Computed properties of AuAl6Si2 (P-62m)

AuAl6Si2 was modelled from IrAl6Si2 (P-62m) by replacing Ir by Au.

Structure relaxed by r2SCAN in our DFT code. Relaxed separately: PBEsol (our DFT code), the machine-learned potential MACE-MPA-0 and MS-B86bl (VASP).

Computing times, on virtual CPUs of a shared AMD EPYC server
Method | k-points | One run
r2SCAN (our DFT code) | 6×6×9 | 28 s on 1 CPU
PBEsol (our DFT code) | 6×6×9 | 21 s on 1 CPU
rSCAN (GPAW) | 6×6×9 | not given
MS-B86bl (VASP) | 6×6×9 | not given
HSE06 (our DFT code) | 6×6×9 | 54 s on 4 CPUs
HISS (our DFT code) | 6×6×9 | 59 s on 4 CPUs
MACE-MPA-0 | n/a | under 1 s on 1 CPU
One run is the wall time to compute the 9-atom cell from scratch, at fixed geometry with those k-points, plus any analysis of its bands, orbitals and charges, which differs between methods.

MS-B86bl is a meta-GGA “made simple”, meant for molecules on metals. The density of states is a broadened average over interpolated bands, and can be 20% or more from the value at the Fermi level itself.

The crystal is hexagonal (P-62m). Its primitive cell in extended XYZ format, in Å:
9
Lattice="6.6334 0 0 -3.3167 5.7447 0 0 0 3.9082" pbc="T T T"
Al 2.674 0 0
Al 1.98 3.429 0
Al -1.337 2.316 0
Al 4.904 0 1.954
Al 0.865 1.498 1.954
Al -2.452 4.247 1.954
Si 0 3.83 1.954
Si 3.317 1.915 1.954
Au 0 0 0

Method | Formation energy (eV/atom) | Volume per atom (Å³) | Bulk modulus (GPa) | Density of states at E_F (states/eV per atom)
r2SCAN | 0.005 | 16.55 | n/a | 0.32
PBEsol | −0.074 | 16.56 | 95 | 0.34
MACE-MPA-0 | −0.038 | 16.82 | 91 | n/a
MS-B86bl | −0.067 | 16.75 | n/a | 0.33

It has no band gap in r2SCAN. It has none in HSE06 or HISS either. With 7×7×11 k-points in place of 6×6×9, r2SCAN gives a density of states at E_F of 0.29 states/eV per atom.

At 0 K, PBEsol finds an imaginary vibration in a supercell of 144 atoms, which may only come from too few k-points, though PBEsol in the program VASP finds no imaginary vibration at the zone centre.